Relaxed structures: Fe3Pt

One point defect at a time was put into Fe3Pt: Fe vacancy; Pt vacancy; O interstitial. The perfect cell has 32 atoms. Its lattice was held, and the atoms relaxed.

A neutral Fe vacancy in Fe3Pt (Pm-3m), 32-atom cell, spin-polarized, relaxed in PBEsol (Quantum ESPRESSO):
{"group": "P4/mmm", "cell": {"a": 7.355, "c": 7.355}, "sites": [["Fe", "1b", 0, 0, 0.5], ["Fe", "1c", 0.5, 0.5, 0], ["Fe", "1d", 0.5, 0.5, 0.5], ["Fe", "2e", 0, 0.5, 0.5], ["Fe", "2f", 0, 0.5, 0], ["Fe", "8s", 0, 0.2439, 0.2427], ["Fe", "8t", 0.2454, 0.5, 0.2528], ["Pt", "4j", 0.2496, 0.2496, 0], ["Pt", "4k", 0.2469, 0.2469, 0.5]]}

A neutral Pt vacancy in Fe3Pt (Pm-3m), 32-atom cell, spin-polarized, relaxed in PBEsol (Quantum ESPRESSO):
{"group": "Pm-3m", "cell": {"a": 7.355}, "sites": [["Fe", "12i", 0, 0.2444, 0.2444], ["Fe", "12j", 0.249, 0.249, 0.5], ["Pt", "1b", 0.5, 0.5, 0.5], ["Pt", "3c", 0, 0.5, 0.5], ["Pt", "3d", 0, 0, 0.5]]}

A neutral O interstitial in Fe3Pt (Pm-3m), 32-atom cell, spin-polarized, relaxed in PBEsol (Quantum ESPRESSO):
{"group": "Pm-3m", "cell": {"a": 7.355}, "sites": [["Fe", "6e", 0, 0, 0.2747], ["Fe", "6f", 0.2553, 0.5, 0.5], ["Fe", "12h", 0, 0.2582, 0.5], ["O", "1a", 0, 0, 0], ["Pt", "8g", 0.2512, 0.2512, 0.2512]]}
